Relaxed structures: Pb3SnSe4

In Pb3SnSe4, every Sn atom was replaced by Mg, Zn, Ge or Hg. Each began in the structure of Pb3SnSe4, and the atoms and the lattice relaxed within its symmetry.

Pb3SnSe4 (P4/mmm), relaxed in r2SCAN (our DFT code):
{"group": "P4/mmm", "cell": {"a": 4.343, "c": 12.283}, "sites": [["Pb", "1a", 0, 0, 0], ["Pb", "2h", 0.5, 0.5, 0.2514], ["Se", "1c", 0.5, 0.5, 0], ["Se", "1d", 0.5, 0.5, 0.5], ["Se", "2g", 0, 0, 0.2538], ["Sn", "1b", 0, 0, 0.5]]}

Pb3SnSe4 (P4/mmm), relaxed in MS-B86bl (VASP):
{"group": "P4/mmm", "cell": {"a": 4.348, "c": 12.299}, "sites": [["Pb", "1a", 0, 0, 0], ["Pb", "2h", 0.5, 0.5, 0.2513], ["Se", "1c", 0.5, 0.5, 0], ["Se", "1d", 0.5, 0.5, 0.5], ["Se", "2g", 0, 0, 0.2538], ["Sn", "1b", 0, 0, 0.5]]}

Pb3SnSe4 (P4/mmm), relaxed in r2SCAN+SOC (our DFT code):
{"group": "P4/mmm", "cell": {"a": 4.334, "c": 12.256}, "sites": [["Pb", "1a", 0, 0, 0], ["Pb", "2h", 0.5, 0.5, 0.251], ["Se", "1c", 0.5, 0.5, 0], ["Se", "1d", 0.5, 0.5, 0.5], ["Se", "2g", 0, 0, 0.2545], ["Sn", "1b", 0, 0, 0.5]]}

Pb3SnSe4 (P4/mmm), relaxed in HISS (our DFT code):
{"group": "P4/mmm", "cell": {"a": 4.327, "c": 12.236}, "sites": [["Pb", "1a", 0, 0, 0], ["Pb", "2h", 0.5, 0.5, 0.2514], ["Se", "1c", 0.5, 0.5, 0], ["Se", "1d", 0.5, 0.5, 0.5], ["Se", "2g", 0, 0, 0.2536], ["Sn", "1b", 0, 0, 0.5]]}

Pb3MgSe4 (P4/mmm), unstable to distortion according to a learned potential, relaxed in PBEsol (our DFT code):
{"group": "P4/mmm", "cell": {"a": 4.245, "c": 11.883}, "sites": [["Mg", "1b", 0, 0, 0.5], ["Pb", "1a", 0, 0, 0], ["Pb", "2h", 0.5, 0.5, 0.2569], ["Se", "1c", 0.5, 0.5, 0], ["Se", "1d", 0.5, 0.5, 0.5], ["Se", "2g", 0, 0, 0.2695]]}

Pb3MgSe4 (P4/mmm), unstable to distortion according to a learned potential, relaxed in MS-B86bl (VASP):
{"group": "P4/mmm", "cell": {"a": 4.301, "c": 12.041}, "sites": [["Mg", "1b", 0, 0, 0.5], ["Pb", "1a", 0, 0, 0], ["Pb", "2h", 0.5, 0.5, 0.2585], ["Se", "1c", 0.5, 0.5, 0], ["Se", "1d", 0.5, 0.5, 0.5], ["Se", "2g", 0, 0, 0.2715]]}

Pb3MgSe4 (P4/mmm), unstable to distortion according to a learned potential, relaxed in r2SCAN+SOC (our DFT code):
{"group": "P4/mmm", "cell": {"a": 4.284, "c": 11.998}, "sites": [["Mg", "1b", 0, 0, 0.5], ["Pb", "1a", 0, 0, 0], ["Pb", "2h", 0.5, 0.5, 0.2587], ["Se", "1c", 0.5, 0.5, 0], ["Se", "1d", 0.5, 0.5, 0.5], ["Se", "2g", 0, 0, 0.2723]]}

Pb3MgSe4 (P4/mmm), unstable to distortion according to a learned potential, relaxed in HISS (our DFT code):
{"group": "P4/mmm", "cell": {"a": 4.277, "c": 11.958}, "sites": [["Mg", "1b", 0, 0, 0.5], ["Pb", "1a", 0, 0, 0], ["Pb", "2h", 0.5, 0.5, 0.2593], ["Se", "1c", 0.5, 0.5, 0], ["Se", "1d", 0.5, 0.5, 0.5], ["Se", "2g", 0, 0, 0.2718]]}

Pb3MgSe4 (P4/mmm), unstable to distortion according to a learned potential, relaxed in HSE06 (our DFT code):
{"group": "P4/mmm", "cell": {"a": 4.288, "c": 11.994}, "sites": [["Mg", "1b", 0, 0, 0.5], ["Pb", "1a", 0, 0, 0], ["Pb", "2h", 0.5, 0.5, 0.2592], ["Se", "1c", 0.5, 0.5, 0], ["Se", "1d", 0.5, 0.5, 0.5], ["Se", "2g", 0, 0, 0.2722]]}

Pb3ZnSe4 (P4/mmm), unstable to distortion according to a learned potential, relaxed in PBEsol (our DFT code):
{"group": "P4/mmm", "cell": {"a": 4.238, "c": 11.739}, "sites": [["Pb", "1a", 0, 0, 0], ["Pb", "2h", 0.5, 0.5, 0.2607], ["Se", "1c", 0.5, 0.5, 0], ["Se", "1d", 0.5, 0.5, 0.5], ["Se", "2g", 0, 0, 0.2811], ["Zn", "1b", 0, 0, 0.5]]}

Pb3ZnSe4 (P4/mmm), unstable to distortion according to a learned potential, relaxed in MS-B86bl (VASP):
{"group": "P4/mmm", "cell": {"a": 4.304, "c": 11.912}, "sites": [["Pb", "1a", 0, 0, 0], ["Pb", "2h", 0.5, 0.5, 0.2631], ["Se", "1c", 0.5, 0.5, 0], ["Se", "1d", 0.5, 0.5, 0.5], ["Se", "2g", 0, 0, 0.2831], ["Zn", "1b", 0, 0, 0.5]]}

Pb3ZnSe4 (P4/mmm), unstable to distortion according to a learned potential, relaxed in r2SCAN+SOC (our DFT code):
{"group": "P4/mmm", "cell": {"a": 4.288, "c": 11.864}, "sites": [["Pb", "1a", 0, 0, 0], ["Pb", "2h", 0.5, 0.5, 0.2636], ["Se", "1c", 0.5, 0.5, 0], ["Se", "1d", 0.5, 0.5, 0.5], ["Se", "2g", 0, 0, 0.2845], ["Zn", "1b", 0, 0, 0.5]]}

Pb3ZnSe4 (P4/mmm), unstable to distortion according to a learned potential, relaxed in HISS (our DFT code):
{"group": "P4/mmm", "cell": {"a": 4.282, "c": 11.832}, "sites": [["Pb", "1a", 0, 0, 0], ["Pb", "2h", 0.5, 0.5, 0.2647], ["Se", "1c", 0.5, 0.5, 0], ["Se", "1d", 0.5, 0.5, 0.5], ["Se", "2g", 0, 0, 0.2842], ["Zn", "1b", 0, 0, 0.5]]}

Pb3ZnSe4 (P4/mmm), unstable to distortion according to a learned potential, relaxed in HSE06 (our DFT code):
{"group": "P4/mmm", "cell": {"a": 4.293, "c": 11.879}, "sites": [["Pb", "1a", 0, 0, 0], ["Pb", "2h", 0.5, 0.5, 0.2637], ["Se", "1c", 0.5, 0.5, 0], ["Se", "1d", 0.5, 0.5, 0.5], ["Se", "2g", 0, 0, 0.2829], ["Zn", "1b", 0, 0, 0.5]]}

Pb3GeSe4 (P4/mmm), unstable to distortion according to a learned potential, relaxed in MS-B86bl (VASP):
{"group": "P4/mmm", "cell": {"a": 4.295, "c": 12.132}, "sites": [["Ge", "1b", 0, 0, 0.5], ["Pb", "1a", 0, 0, 0], ["Pb", "2h", 0.5, 0.5, 0.2555], ["Se", "1c", 0.5, 0.5, 0], ["Se", "1d", 0.5, 0.5, 0.5], ["Se", "2g", 0, 0, 0.2643]]}

Pb3GeSe4 (P4/mmm), unstable to distortion according to a learned potential, relaxed in r2SCAN+SOC (our DFT code):
{"group": "P4/mmm", "cell": {"a": 4.282, "c": 12.094}, "sites": [["Ge", "1b", 0, 0, 0.5], ["Pb", "1a", 0, 0, 0], ["Pb", "2h", 0.5, 0.5, 0.2555], ["Se", "1c", 0.5, 0.5, 0], ["Se", "1d", 0.5, 0.5, 0.5], ["Se", "2g", 0, 0, 0.2642]]}

Pb3GeSe4 (P4/mmm), unstable to distortion according to a learned potential, relaxed in HISS (our DFT code):
{"group": "P4/mmm", "cell": {"a": 4.275, "c": 12.068}, "sites": [["Ge", "1b", 0, 0, 0.5], ["Pb", "1a", 0, 0, 0], ["Pb", "2h", 0.5, 0.5, 0.2558], ["Se", "1c", 0.5, 0.5, 0], ["Se", "1d", 0.5, 0.5, 0.5], ["Se", "2g", 0, 0, 0.2637]]}

Pb3GeSe4 (P4/mmm), unstable to distortion according to a learned potential, relaxed in HSE06 (our DFT code):
{"group": "P4/mmm", "cell": {"a": 4.286, "c": 12.103}, "sites": [["Ge", "1b", 0, 0, 0.5], ["Pb", "1a", 0, 0, 0], ["Pb", "2h", 0.5, 0.5, 0.2557], ["Se", "1c", 0.5, 0.5, 0], ["Se", "1d", 0.5, 0.5, 0.5], ["Se", "2g", 0, 0, 0.2641]]}

Pb3HgSe4 (P4/mmm), unstable to distortion according to a learned potential, relaxed in MS-B86bl (VASP):
{"group": "P4/mmm", "cell": {"a": 4.32, "c": 12.105}, "sites": [["Hg", "1b", 0, 0, 0.5], ["Pb", "1a", 0, 0, 0], ["Pb", "2h", 0.5, 0.5, 0.2561], ["Se", "1c", 0.5, 0.5, 0], ["Se", "1d", 0.5, 0.5, 0.5], ["Se", "2g", 0, 0, 0.2591]]}

Pb3HgSe4 (P4/mmm), unstable to distortion according to a learned potential, relaxed in r2SCAN+SOC (our DFT code):
{"group": "P4/mmm", "cell": {"a": 4.313, "c": 12.024}, "sites": [["Hg", "1b", 0, 0, 0.5], ["Pb", "1a", 0, 0, 0], ["Pb", "2h", 0.5, 0.5, 0.2573], ["Se", "1c", 0.5, 0.5, 0], ["Se", "1d", 0.5, 0.5, 0.5], ["Se", "2g", 0, 0, 0.2628]]}

Pb3HgSe4 (P4/mmm), unstable to distortion according to a learned potential, relaxed in HISS (our DFT code):
{"group": "P4/mmm", "cell": {"a": 4.311, "c": 11.964}, "sites": [["Hg", "1b", 0, 0, 0.5], ["Pb", "1a", 0, 0, 0], ["Pb", "2h", 0.5, 0.5, 0.2587], ["Se", "1c", 0.5, 0.5, 0], ["Se", "1d", 0.5, 0.5, 0.5], ["Se", "2g", 0, 0, 0.266]]}

Pb3HgSe4 (P4/mmm), unstable to distortion according to a learned potential, relaxed in HSE06 (our DFT code):
{"group": "P4/mmm", "cell": {"a": 4.32, "c": 12.025}, "sites": [["Hg", "1b", 0, 0, 0.5], ["Pb", "1a", 0, 0, 0], ["Pb", "2h", 0.5, 0.5, 0.2576], ["Se", "1c", 0.5, 0.5, 0], ["Se", "1d", 0.5, 0.5, 0.5], ["Se", "2g", 0, 0, 0.2638]]}

Pb3GeSe4 (P4/mmm), held on the lattice of Pb3SnSe4, relaxed in r2SCAN (our DFT code):
{"group": "P4/mmm", "cell": {"a": 4.338, "c": 12.31}, "sites": [["Ge", "1b", 0, 0, 0.5], ["Pb", "1a", 0, 0, 0], ["Pb", "2h", 0.5, 0.5, 0.2567], ["Se", "1c", 0.5, 0.5, 0], ["Se", "1d", 0.5, 0.5, 0.5], ["Se", "2g", 0, 0, 0.2648]]}

Pb3GeSe4 (P4/mmm), held on the lattice of Pb3SnSe4, relaxed in PBEsol (our DFT code):
{"group": "P4/mmm", "cell": {"a": 4.281, "c": 12.158}, "sites": [["Ge", "1b", 0, 0, 0.5], ["Pb", "1a", 0, 0, 0], ["Pb", "2h", 0.5, 0.5, 0.2556], ["Se", "1c", 0.5, 0.5, 0], ["Se", "1d", 0.5, 0.5, 0.5], ["Se", "2g", 0, 0, 0.2647]]}

Pb3GeSe4 (P4/mmm), held on the lattice of Pb3SnSe4, relaxed in MS-B86bl (VASP):
{"group": "P4/mmm", "cell": {"a": 4.34, "c": 12.327}, "sites": [["Ge", "1b", 0, 0, 0.5], ["Pb", "1a", 0, 0, 0], ["Pb", "2h", 0.5, 0.5, 0.2567], ["Se", "1c", 0.5, 0.5, 0], ["Se", "1d", 0.5, 0.5, 0.5], ["Se", "2g", 0, 0, 0.2652]]}

Pb3GeSe4 (P4/mmm), held on the lattice of Pb3SnSe4, relaxed in r2SCAN+SOC (our DFT code):
{"group": "P4/mmm", "cell": {"a": 4.327, "c": 12.284}, "sites": [["Ge", "1b", 0, 0, 0.5], ["Pb", "1a", 0, 0, 0], ["Pb", "2h", 0.5, 0.5, 0.2567], ["Se", "1c", 0.5, 0.5, 0], ["Se", "1d", 0.5, 0.5, 0.5], ["Se", "2g", 0, 0, 0.2652]]}

Pb3GeSe4 (P4/mmm), held on the lattice of Pb3SnSe4, relaxed in HISS (our DFT code):
{"group": "P4/mmm", "cell": {"a": 4.322, "c": 12.266}, "sites": [["Ge", "1b", 0, 0, 0.5], ["Pb", "1a", 0, 0, 0], ["Pb", "2h", 0.5, 0.5, 0.2571], ["Se", "1c", 0.5, 0.5, 0], ["Se", "1d", 0.5, 0.5, 0.5], ["Se", "2g", 0, 0, 0.2647]]}

Pb3GeSe4 (P4/mmm), held on the lattice of Pb3SnSe4, relaxed in HSE06 (our DFT code):
{"group": "P4/mmm", "cell": {"a": 4.334, "c": 12.302}, "sites": [["Ge", "1b", 0, 0, 0.5], ["Pb", "1a", 0, 0, 0], ["Pb", "2h", 0.5, 0.5, 0.257], ["Se", "1c", 0.5, 0.5, 0], ["Se", "1d", 0.5, 0.5, 0.5], ["Se", "2g", 0, 0, 0.2651]]}
